Computed properties of BeCd2SSe2 (Cm)

This crystal was derived from HgZn2SSe2 (Cm; itself made from ZnSe by substitution) by replacing Zn by Cd, then replacing Hg by Be.

The geometry is from HSE06 (our DFT code, 420 eV cutoff) under symmetry constraints. Single-point runs followed with SCAN (GPAW). Values from r2SCAN (our DFT code) and the machine-learned potential PET-OMat-S+D3(BJ) follow a separate relaxation.

Computing times, on virtual CPUs of a shared AMD EPYC server
Method | k-points | One run
HSE06 (our DFT code) | 4×4×3 | 85 s on 1 CPU
r2SCAN (our DFT code) | 6×6×5 | 72 s on 1 CPU
SCAN (GPAW) | 6×6×5 | not given
TASK (GPAW) | 6×6×5 | not given
DD-RSH-CAM (VASP) | 4×4×3 | not given
PET-OMat-S+D3(BJ) | n/a | under 1 s on 1 CPU
One run is the wall time to compute the 6-atom cell from scratch, at fixed geometry with those k-points, plus any analysis of its bands, orbitals and charges, which differs between methods. One run of DD-RSH-CAM (VASP) leaves out the run for its permittivity. Semilocal runs correct the energies, forces and stresses of HSE06 (our DFT code) for a coarse k-mesh, and a single run's time leaves them out.

The formation energy's elemental references include the S8 molecule. The HSE06 k-mesh is coarse, which can put its gap about 0.05 eV off.

{"space_group": "Cm (No. 8)", "abc_angstrom": [13.3, 3.995, 5.817], "angles": [90, 115.33, 90], "sites": [["S", "2a", 0.4822, 0, 0.2639], ["Cd", "2a", 0.9913, 0, 0.0029], ["Cd", "2a", 0.6676, 0, 0.6591], ["Se", "2a", 0.8357, 0, 0.5305], ["Se", "2a", 0.1834, 0, 0.9667], ["Be", "2a", 0.3399, 0, 0.3269]]}

Be has 1 S at 2.08 and 3 Se at 2.23 to 2.34 Å.

Property | HSE06 | r2SCAN | PET-OMat-S+D3(BJ) | SCAN
Band gap (eV) | 2.25 | 1.78 | n/a | 1.69
Formation energy (eV/atom) | −0.809 | −0.827 | −0.659 | n/a
Volume per atom (Å³) | 23.28 | 23.28 | 22.91 | n/a
Bulk modulus (GPa) | 61 | 62 | 61 | n/a
Harmonic-mean electron mass (m_e) | 0.171 | 0.167 | n/a | 0.162
Harmonic-mean hole mass (m_e) | 0.37 | 0.37 | n/a | 0.35
Shear modulus (GPa) | 25 | 24 | 22 | n/a

In HSE06 the gap is direct.

At 0 K, PBEsol in our DFT code finds no imaginary vibration at the zone centre.